Relaxed structures: Ca2HgBr6

One point defect at a time was put into Ca2HgBr6: Br vacancy (next to 2 Ca and 1 Hg); Br interstitial; Hg interstitial. The perfect cell has 27 atoms. Its lattice was held, and the atoms relaxed.

A neutral Br vacancy (next to 2 Ca and 1 Hg) in Ca2HgBr6 (C2/m), 27-atom cell, spin-polarized, relaxed in r2SCAN+D3(BJ):
26
Lattice="-7.2206 -6.2477 -0.5193 -7.2206 6.2477 -0.5193 2.666 0 -9.2076" pbc="T T T"
Hg -11.822 0 -9.861
Br -2.552 -4.009 -9.423
Br -2.694 0 -9.357
Br -2.552 4.009 -9.423
Br -5.01 -2.119 -6.891
Br -5.01 2.119 -6.891
Br -8.442 0 -6.719
Ca -2.882 -3.977 -6.613
Ca -2.882 3.977 -6.613
Ca -3.123 0 -6.468
Br -1.031 -1.951 -6.027
Br -1.031 1.951 -6.027
Br -10.668 -2.1 -4.313
Br -10.668 2.1 -4.313
Ca -8.769 0 -3.782
Ca -8.721 -4.194 -3.649
Br -3.473 0 -3.602
Ca -8.721 4.194 -3.649
Br -6.796 -2.059 -3.416
Br -6.796 2.059 -3.416
Br 0.407 0 -2.692
Br -9.143 0 -0.905
Br -9.197 -4.029 -0.808
Br -9.197 4.029 -0.808
Hg -7.226 -2.084 -0.589
Hg -7.226 2.084 -0.589

A neutral Br vacancy (next to 2 Ca and 1 Hg) in Ca2HgBr6 (C2/m), 27-atom cell, spin-polarized, relaxed in rVV10:
26
Lattice="-7.1427 -6.3066 -0.57 -7.1427 6.3066 -0.57 2.5736 0 -9.2218" pbc="T T T"
Hg -11.8 0 -9.934
Br -2.532 -4.082 -9.473
Br -2.532 4.082 -9.473
Br -2.648 0 -9.412
Br -5.04 -2.135 -6.917
Br -5.04 2.135 -6.917
Br -8.368 0 -6.804
Ca -2.891 -4.011 -6.644
Ca -2.891 4.011 -6.644
Ca -3.13 0 -6.511
Br -1.02 -1.965 -6.076
Br -1.02 1.965 -6.076
Br -10.609 -2.131 -4.378
Br -10.609 2.131 -4.378
Ca -8.71 0 -3.851
Ca -8.632 -4.242 -3.726
Ca -8.632 4.242 -3.726
Br -3.486 0 -3.627
Br -6.706 -2.073 -3.513
Br -6.706 2.073 -3.513
Br 0.437 0 -2.753
Br -9.118 0 -0.96
Br -9.181 -4.081 -0.875
Br -9.181 4.081 -0.875
Hg -7.146 -2.108 -0.642
Hg -7.146 2.108 -0.642

A neutral Br interstitial in Ca2HgBr6 (C2/m), 27-atom cell, relaxed in r2SCAN+D3(BJ):
28
Lattice="-7.2206 -6.2477 -0.5193 -7.2206 6.2477 -0.5193 2.666 0 -9.2076" pbc="T T T"
Br -9.65 -0.565 -9.964
Hg -4.935 2.15 -9.741
Br -2.429 2.795 -9.444
Br -2.496 -3.788 -9.27
Br -2.496 -0.229 -9.27
Hg 2.286 0.082 -9.222
Br -12.328 0.027 -7.394
Ca -10.238 -2.008 -7.274
Br -5.148 -2.008 -6.88
Br -5.108 2.204 -6.875
Br -8.396 0.134 -6.601
Ca -3.216 -4.084 -6.468
Ca -3.216 0.067 -6.468
Br -1.175 2.097 -6.082
Br -1.251 -2.008 -6.046
Br -10.74 -2.008 -4.327
Br -10.788 2.134 -4.112
Ca -8.819 -4.073 -3.796
Ca -8.819 0.056 -3.796
Br -3.568 0.097 -3.592
Br -6.858 -2.008 -3.404
Br -6.931 2.15 -3.399
Ca -1.616 -2.008 -3.244
Br 0.29 0.082 -2.879
Br -9.299 4.239 -0.855
Br -9.075 -4.003 -0.843
Br -9.074 -0.013 -0.843
Hg -7.093 -2.008 -0.563

A neutral Br interstitial in Ca2HgBr6 (C2/m), 27-atom cell, relaxed in rVV10:
28
Lattice="-7.1427 -6.3066 -0.57 -7.1427 6.3066 -0.57 2.5736 0 -9.2218" pbc="T T T"
Br -9.598 -0.588 -10.076
Hg -5.018 2.186 -9.775
Br -2.457 2.838 -9.505
Br -2.468 -3.89 -9.296
Br -2.47 -0.167 -9.296
Hg 2.127 0.067 -9.206
Br -12.297 0.015 -7.441
Ca -10.179 -2.027 -7.341
Br -5.182 -2.028 -6.934
Br -5.155 2.238 -6.87
Br -8.33 0.146 -6.71
Ca -3.262 -4.116 -6.486
Ca -3.263 0.062 -6.486
Br -1.265 -2.027 -6.103
Br -1.188 2.106 -6.14
Br -10.663 -2.026 -4.381
Br -10.711 2.156 -4.159
Ca -8.72 -4.116 -3.882
Ca -8.719 0.063 -3.882
Br -6.729 -2.027 -3.568
Br -3.569 0.097 -3.589
Br -6.82 2.171 -3.483
Ca -1.584 -2.027 -3.282
Br 0.323 0.083 -2.913
Br -8.992 -3.989 -0.921
Br -8.992 -0.065 -0.922
Br -9.308 4.28 -0.94
Hg -6.903 -2.029 -0.701

A neutral Hg interstitial in Ca2HgBr6 (C2/m), 27-atom cell, relaxed in r2SCAN+D3(BJ):
28
Lattice="-7.2206 -6.2477 -0.5193 -7.2206 6.2477 -0.5193 2.666 0 -9.2076" pbc="T T T"
Hg -11.809 0.017 -9.975
Hg -4.535 -2.198 -9.717
Hg -4.535 2.233 -9.717
Br -2.684 -4.202 -9.388
Br -2.684 4.237 -9.388
Br -2.543 0.017 -9.204
Hg 0.07 0.017 -8.599
Ca -10.126 -2.036 -7.017
Ca -10.126 2.071 -7.017
Br -4.943 -2.149 -6.888
Br -12.031 0.017 -6.881
Br -4.943 2.184 -6.888
Br -8.124 0.017 -6.653
Ca -3.177 0.017 -6.326
Br -1.051 -1.971 -6.122
Br -1.051 2.005 -6.122
Br -10.447 -2.04 -4.215
Br -10.447 2.075 -4.215
Ca -8.492 0.017 -3.76
Ca -8.506 -4.121 -3.743
Ca -8.506 4.156 -3.743
Br -3.275 0.017 -3.481
Br -6.53 -2.057 -3.322
Br -6.53 2.091 -3.322
Br 0.527 0.017 -2.659
Br -9.482 -3.485 -1.144
Br -9.482 3.52 -1.144
Br -8.847 0.017 -0.839

A neutral Hg interstitial in Ca2HgBr6 (C2/m), 27-atom cell, relaxed in rVV10:
28
Lattice="-7.1427 -6.3066 -0.57 -7.1427 6.3066 -0.57 2.5736 0 -9.2218" pbc="T T T"
Hg -11.603 0.018 -10.351
Br -2.606 -4.19 -9.431
Br -2.606 4.225 -9.431
Br -2.557 0.018 -9.28
Hg 0.215 0.018 -8.194
Ca -10.114 -2.055 -7.118
Ca -10.114 2.09 -7.118
Br -5.026 -2.181 -6.913
Br -12.002 0.018 -6.903
Br -5.026 2.216 -6.913
Br -8.099 0.018 -6.761
Ca -3.281 0.018 -6.371
Br -1.108 -1.992 -6.158
Br -1.108 2.027 -6.158
Br -10.414 -2.085 -4.27
Br -10.414 2.121 -4.27
Ca -8.462 0.018 -3.852
Ca -8.45 -4.154 -3.81
Ca -8.45 4.189 -3.81
Br -6.459 -2.061 -3.472
Br -3.29 0.018 -3.497
Br -6.459 2.096 -3.472
Br 0.584 0.018 -2.777
Br -9.315 -3.614 -1.164
Br -9.315 3.649 -1.164
Br -8.949 0.018 -0.953
Hg -7.08 -2.108 -0.59
Hg -7.08 2.143 -0.59
